Relaxed structures: TiMoN2

Films of TiMoN2 with (10-10) faces were cut to different thicknesses. Each has the bulk's composition, and bare surfaces. The in-plane lattice was held at the bulk's, and all atoms relaxed.

TiMoN2 (P-3m1), relaxed in PBEsol (VASP):
{"group": "P-3m1", "cell": {"a": 2.833, "c": 5.531}, "sites": [["Mo", "1a", 0, 0, 0], ["N", "2d", "1/3", "2/3", 0.7422], ["Ti", "1b", 0, 0, 0.5]]}

The (10-10) surface of TiMoN2 (P-3m1), 4.9 Å film, relaxed in PBEsol (VASP):
8
Lattice="2.8327 0 0 0 5.532 0 0 0 17.0853" pbc="T T F"
N 0 4.128 6.719
Ti 1.416 2.892 7.244
Mo 1.416 5.499 7.453
N 0 1.46 7.965
N 1.416 4.072 9.12
Mo 0 0.033 9.633
Ti 0 2.64 9.841
N 1.416 1.404 10.366

The (10-10) surface of TiMoN2 (P-3m1), 7.4 Å film, relaxed in PBEsol (VASP):
12
Lattice="2.8327 0 0 0 5.532 0 0 0 19.5365" pbc="T T F"
N 0 4.164 6.71
Ti 1.416 2.892 7.258
Mo 1.416 5.498 7.435
N 0 1.457 8.049
N 1.416 4.077 8.974
Mo 0 0 9.768
Ti 0 2.766 9.768
N 1.416 1.455 10.562
N 0 4.075 11.488
Mo 1.416 0.034 12.101
Ti 1.416 2.64 12.279
N 0 1.368 12.827

The (10-10) surface of TiMoN2 (P-3m1), 9.8 Å film, relaxed in PBEsol (VASP):
16
Lattice="2.8327 0 0 0 5.532 0 0 0 21.9877" pbc="T T F"
N 0 4.182 6.694
Ti 1.416 2.924 7.234
Mo 1.416 5.513 7.478
N 0 1.473 7.976
N 1.416 4.064 8.98
Mo 0 0.004 9.706
Ti 0 2.75 9.783
N 1.416 1.396 10.597
N 0 4.136 11.391
Ti 1.416 2.782 12.205
Mo 1.416 5.528 12.282
N 0 1.468 13.008
N 1.416 4.059 14.011
Mo 0 0.019 14.51
Ti 0 2.608 14.754
N 1.416 1.35 15.294
